Relaxed structures: Ag3CuS2

In Ag3CuS2, every Cu atom was replaced by Li, Na, In or Au. Each began in the structure of Ag3CuS2, and the atoms and the lattice relaxed within its symmetry.

Ag3NaS2 (Ibam), held on the lattice of Ag3CuS2, relaxed in PBEsol (VASP):
{"group": "Ibam", "cell": {"a": 7.327, "b": 10.833, "c": 6.009}, "sites": [["Ag", "4c", 0, 0, 0], ["Ag", "8e", 0.25, 0.25, 0.25], ["Na", "4b", 0, 0.5, 0.25], ["S", "8j", 0.2274, 0.4042, 0]]}
